Relaxed structures: Cu7GaAl4

One point defect at a time was put into Cu7GaAl4: Al vacancy (next to 3 Al, 8 Cu and 1 Ga); Cu vacancy (next to 5 Al, 6 Cu and 1 Ga). The perfect cell has 24 atoms. Its lattice was held, and the atoms relaxed.

A neutral Al vacancy (next to 3 Al, 8 Cu and 1 Ga) in Cu7GaAl4 (P-1), 24-atom cell, relaxed in r2SCAN:
23
Lattice="4.6173 5.1843 0.0051 4.6699 -5.1803 0.0398 -3.166 0.1375 -6.3552" pbc="T T T"
Cu 3.766 -1.152 -6.306
Cu -0.863 -1.15 -6.33
Ga 1.591 -2.57 -6.118
Al -0.165 0.133 -4.324
Al 4.7 0.11 -4.31
Cu 4.598 -2.491 -4.19
Cu 2.299 -1.094 -4.17
Al 2.328 1.486 -4.211
Cu 4.59 2.715 -4.204
Cu 2.239 4.037 -4.219
Cu 3.873 1.248 -2.158
Cu 3.881 -3.911 -2.095
Cu 1.505 -2.518 -2.129
Al 3.783 -1.398 -2.07
Al 6.182 0.132 -2.051
Cu 1.45 2.654 -2.108
Al 3.727 3.823 -2.14
Al 1.496 0.068 -2.041
Cu 4.636 -0.035 0.01
Cu 2.343 1.304 -0.03
Cu 7.003 1.318 0.017
Ga 4.621 2.574 0.009
Cu 4.626 5.127 -0.034

A neutral Al vacancy (next to 3 Al, 8 Cu and 1 Ga) in Cu7GaAl4 (P-1), 24-atom cell, relaxed in PBEsol:
23
Lattice="4.6113 5.1741 0.0033 4.6633 -5.1696 0.043 -3.1628 0.1402 -6.3407" pbc="T T T"
Cu -0.871 -1.148 -6.316
Cu 3.753 -1.14 -6.288
Ga 1.606 -2.577 -6.077
Al -0.202 0.149 -4.324
Al 4.704 0.118 -4.306
Cu 4.584 -2.479 -4.18
Cu 2.29 -1.088 -4.154
Al 2.327 1.483 -4.204
Cu 4.582 2.719 -4.194
Cu 2.227 4.02 -4.21
Cu 3.874 1.242 -2.154
Cu 3.88 -3.903 -2.086
Cu 1.507 -2.51 -2.131
Al 3.779 -1.399 -2.055
Cu 1.445 2.652 -2.105
Al 3.718 3.809 -2.133
Al 1.492 0.073 -2.035
Al 6.178 0.142 -2.042
Cu 4.625 -0.041 0.015
Cu 2.354 1.309 -0.045
Cu 7.005 1.321 0.015
Ga 4.62 2.562 0.005
Cu 4.623 5.11 -0.039

A neutral Al vacancy (next to 3 Al, 8 Cu and 1 Ga) in Cu7GaAl4 (P-1), 24-atom cell, relaxed in r2SCAN+D3(BJ)-ATM:
23
Lattice="4.5994 5.1623 0.0047 4.6506 -5.1573 0.0406 -3.1537 0.1374 -6.3316" pbc="T T T"
Cu -0.858 -1.146 -6.306
Cu 3.751 -1.145 -6.282
Ga 1.582 -2.557 -6.097
Al -0.166 0.133 -4.307
Al 4.683 0.112 -4.293
Cu 4.578 -2.479 -4.174
Cu 2.29 -1.093 -4.154
Al 2.318 1.479 -4.195
Cu 4.575 2.703 -4.187
Cu 2.231 4.022 -4.204
Cu 3.862 -3.892 -2.088
Cu 1.501 -2.509 -2.124
Al 3.769 -1.388 -2.062
Cu 3.855 1.243 -2.149
Cu 1.444 2.644 -2.1
Al 3.713 3.807 -2.131
Al 1.489 0.068 -2.034
Al 6.156 0.132 -2.045
Cu 4.617 -0.035 0.012
Cu 2.331 1.299 -0.028
Cu 6.973 1.312 0.017
Ga 4.602 2.562 0.008
Cu 4.61 5.107 -0.032

A neutral Cu vacancy (next to 5 Al, 6 Cu and 1 Ga) in Cu7GaAl4 (P-1), 24-atom cell, relaxed in r2SCAN:
23
Lattice="4.6173 5.1843 0.0051 4.6699 -5.1803 0.0398 -3.166 0.1375 -6.3552" pbc="T T T"
Ga 1.472 -2.458 -6.309
Cu 3.771 -1.157 -6.303
Cu -0.854 1.443 -6.332
Cu 3.841 1.437 -6.324
Al -0.022 0.051 -4.313
Al 4.645 0.077 -4.282
Cu 4.661 -2.509 -4.187
Cu 2.269 -1.076 -4.204
Al 2.357 1.527 -4.205
Cu 4.633 2.678 -4.184
Cu 2.25 4.079 -4.223
Al 2.37 -3.603 -4.093
Cu 3.89 -3.964 -2.094
Al 3.69 -1.433 -2.127
Cu 3.841 1.253 -2.123
Cu 1.458 2.657 -2.117
Al 3.725 3.791 -2.13
Al 1.508 0.057 -2.025
Al 6.139 0.108 -1.983
Ga 4.7 2.575 -0.071
Cu 2.315 -1.302 0.006
Cu 4.642 0.027 0.003
Cu 4.632 5.141 -0.015

A neutral Cu vacancy (next to 5 Al, 6 Cu and 1 Ga) in Cu7GaAl4 (P-1), 24-atom cell, relaxed in PBEsol:
23
Lattice="4.6113 5.1741 0.0033 4.6633 -5.1696 0.043 -3.1628 0.1402 -6.3407" pbc="T T T"
Ga 1.476 -2.45 -6.292
Cu 3.757 -1.151 -6.286
Cu -0.845 1.448 -6.322
Al -0.027 0.053 -4.311
Al 4.636 0.072 -4.277
Cu 4.658 -2.502 -4.178
Cu 2.258 -1.064 -4.194
Al 2.357 1.533 -4.197
Cu 4.63 2.674 -4.175
Cu 2.239 4.078 -4.211
Al 2.366 -3.58 -4.07
Cu 3.894 -3.962 -2.087
Al 3.667 -1.447 -2.12
Cu 3.838 1.245 -2.122
Cu 1.453 2.657 -2.113
Al 3.717 3.778 -2.127
Al 1.506 0.059 -2.012
Al 6.131 0.121 -1.97
Ga 4.705 2.566 -0.081
Cu 2.305 -1.301 0.013
Cu 4.632 0.024 0.002
Cu 7.011 1.301 0.03
Cu 4.626 5.13 -0.015

A neutral Cu vacancy (next to 5 Al, 6 Cu and 1 Ga) in Cu7GaAl4 (P-1), 24-atom cell, relaxed in r2SCAN+D3(BJ)-ATM:
23
Lattice="4.5994 5.1623 0.0047 4.6506 -5.1573 0.0406 -3.1537 0.1374 -6.3316" pbc="T T T"
Ga 1.468 -2.446 -6.284
Cu 3.757 -1.15 -6.279
Cu -0.85 1.437 -6.311
Al -0.022 0.052 -4.297
Al 4.626 0.077 -4.265
Cu 4.643 -2.496 -4.173
Cu 2.26 -1.072 -4.187
Al 2.347 1.521 -4.191
Cu 4.617 2.667 -4.166
Cu 2.242 4.063 -4.207
Al 2.359 -3.586 -4.075
Cu 3.873 -3.945 -2.085
Al 3.673 -1.428 -2.118
Cu 3.824 1.248 -2.116
Cu 1.452 2.647 -2.109
Al 3.711 3.777 -2.121
Al 1.5 0.054 -2.018
Al 6.113 0.111 -1.975
Ga 4.683 2.563 -0.073
Cu 2.305 -1.298 0.006
Cu 4.622 0.025 0.003
Cu 6.979 1.297 0.029
Cu 4.614 5.121 -0.014
